Relaxed structures: Ta2Ni3PdAu2

The Ni and Pd atoms of Ta2Ni3PdAu2 were arranged in different patterns on the sites that they share. All patterns used one cell of 16 atoms with 8 of these sites, and the atoms and the lattice relaxed.

Ta2Ni3PdAu2 (I212121), relaxed in PBEsol:
{"group": "I2_12_12_1", "cell": {"a": 5.509, "b": 7.251, "c": 11.267}, "sites": [["Au", "4a", 0.2451, 0.5, 0.25], ["Au", "4b", 0.25, 0.035, 0], ["Ni", "4c", 0, 0.25, 0.1425], ["Ni", "4c", 0, 0.25, 0.3798], ["Ni", "4c", 0, 0.25, 0.8578], ["Pd", "4c", 0, 0.25, 0.6135], ["Ta", "4a", 0.2468, 0, 0.25], ["Ta", "4b", 0.25, 0.4679, 0]]}

Ta2Ni3PdAu2 (Ibam), Ibam order with 50% unlike pairs, unstable to distortion according to a learned potential, relaxed in PBEsol:
{"group": "Ibam", "cell": {"a": 5.533, "b": 11.014, "c": 7.406}, "sites": [["Au", "8j", 0.2395, 0.1293, 0], ["Ni", "4a", 0, 0, 0.25], ["Ni", "8g", 0, 0.2502, 0.25], ["Pd", "4b", 0, 0.5, 0.25], ["Ta", "8j", 0.2469, 0.1263, 0.5]]}

Ta2Ni3PdAu2 (Ibam), Ibam order with 25% unlike pairs, relaxed in r2SCAN:
{"group": "Ibam", "cell": {"a": 7.046, "b": 11.603, "c": 5.569}, "sites": [["Au", "8j", 0.2239, 0.132, 0.5], ["Ni", "4a", 0, 0, 0.25], ["Ni", "8g", 0, 0.2688, 0.25], ["Pd", "4b", 0, 0.5, 0.25], ["Ta", "8j", 0.2258, 0.1276, 0]]}

Ta2Ni3PdAu2 (Ibam), Ibam order with 25% unlike pairs, relaxed in PBEsol:
{"group": "Ibam", "cell": {"a": 7.049, "b": 11.499, "c": 5.54}, "sites": [["Au", "8j", 0.2247, 0.3682, 0], ["Ni", "4b", 0, 0.5, 0.25], ["Ni", "8g", 0, 0.2317, 0.25], ["Pd", "4a", 0, 0, 0.25], ["Ta", "8j", 0.2267, 0.3726, 0.5]]}
